TiW3CN3 (P3m1)

This crystal was derived from VW3CN3 (P3m1; itself made from WN by substitution) by replacing V by Ti.

How was it computed?
Structure relaxed by PBEsol in the program VASP. Relaxed separately: the machine-learned potential PET-OMat-S.

Computing times, on virtual CPUs of a shared server
Method | k-points | One run
PBEsol (VASP) | 15×15×3 | 2.1 min on 1 CPU
r2SCAN (VASP) | 15×15×3 | 4.1 min on 1 CPU
PET-OMat-S | n/a | under 1 s on 1 CPU
One run is the wall time to compute the 8-atom cell from scratch, at fixed geometry with those k-points, plus any analysis of its bands, orbitals and charges, which differs between methods.

The formation energy's elemental references include diamond-cubic C. The density of states is a broadened average over interpolated bands, and can be 20% or more from the value at the Fermi level itself.

Where are the atoms?
Trigonal, P3m1 (No. 156), with a = 2.880 Å, c = 11.221 Å
C 1a (0, 0, 0.2534)
N 1a (0, 0, 0.9955), 1a (0, 0, 0.5028), 1a (0, 0, 0.7498)
Ti 1b (1/3, 2/3, 0.1246)
W 1b (1/3, 2/3, 0.3720), 1b (1/3, 2/3, 0.6255), 1b (1/3, 2/3, 0.8763)

What does the calculation predict?
Property | PBEsol | PET-OMat-S
Formation energy (eV/atom) | −0.594 | −0.508
Volume per atom (Å³) | 10.08 | 10.35
Bulk modulus (GPa) | n/a | 322
Density of states at E_F (states/eV per atom) | 0.45 | n/a

It has no band gap in PBEsol, and the states at the Fermi level are mainly W d and Ti d.

What is known of its stability?
At 0 K, PET-OMat-S finds no imaginary vibration in a supercell of 32 atoms.